Y4TiMn3O14 (R-3m)

The starting structure is that of Y4TiSn3O14 (R-3m), with Sn replaced by Mn.

VASP relaxed the atoms and the lattice in PBE+U, with PBE PAW potentials (O, Ti_pv, Mn_pv, Y_sv), a 520 eV cutoff, Gaussian smearing of 0.05 eV, U = 3.9 eV on Mn d and 4×4×4 k-points along the computed cell's own vectors. r2SCAN was run once at that geometry, with no U, from the same starting spins. The spins are collinear and spin–orbit coupling is left out, so no moment has an orbital part. An atom's moment is the part within a sphere round it, so the atoms' moments needn't add up to the cell's. In a test, such moments on V to Ni lay typically 0.2 to 0.4 μB from measured ordered moments. In a test, a search of spin orders like the one below ended with antiparallel spins for three in four known antiferromagnets, and with parallel ones for seven in eight ferromagnets.

Computing times, on virtual CPUs of a shared server
Method | k-points | Work | Runs | Total CPU time
PBE+U (VASP) | 4×4×4 | 1 cell of 22 atoms, relaxed | 3 | 72 min
r2SCAN (VASP) | 4×4×4 | 1 cell of 22 atoms, fixed geometry | 1 | 43 min
A total includes any relaxation, mostly from another method's geometry, and further runs for band edges, spin states, other properties or references, whose cells and meshes can differ.

The PBE+U formation energy is against the pure elements, each relaxed by the same method but with no U on Mn. It includes the fitted corrections of Wang et al. (2021) that the Materials Project uses: −0.687 eV for each O and −1.668 eV for each Mn. In a test on known compounds, such values lay typically 0.05 eV per atom from measured enthalpies, and over 0.18 in one case of ten. It doesn't show whether the crystal is stable against other compounds.

The crystal is trigonal, R-3m (No. 166, hexagonal axes), with a = 7.102 Å, c = 17.456 Å. These and the sites are of the conventional cell, and the computed one has 22 atoms.

Element | Site | Position | Spin moment in PBE+U (μB) | Spin moment in r2SCAN (μB)
O | 18h | 0.2758, 0.1379, 0.0578 | −0.04 | −0.01
O | 18h | 0.1372, 0.2743, 0.1924 | −0.08 | −0.02
O | 6c | 0, 0, 0.3751 | 0.00 | 0.00
Ti | 3a | 0, 0, 0 | 0.02 | 0.03
Mn | 9d | 0, 1/2, 1/2 | 3.18 | 2.96
Y | 3b | 0, 0, 1/2 | 0.03 | 0.03
Y | 9e | 0, 1/2, 0 | 0.02 | 0.02

Net spin moment of the 22-atom cell: PBE+U gives 9.00 μB, r2SCAN gives 8.99 μB
Formation energy: PBE+U gives −3.123 eV/atom
Volume: PBE+U gives 11.55 Å³ per atom

In PBE+U the state given has parallel spins, and a gap at the computed k-points. Its spins started with sizes of 0.6 μB on Ti and 5 μB on Mn. The crystal was first relaxed from a start with parallel spins, and one other pattern of signs was then tried at that geometry. The first state is the one given. The other had antiparallel spins that don't cancel, with a net moment of 3.00 μB for this cell, and lay 15 meV per atom of Mn above it. An order that wasn't tried may lie lower. The relaxation kept the symmetry of the atoms and their starting spins. Any distortions of under 0.02 Å were then averaged out.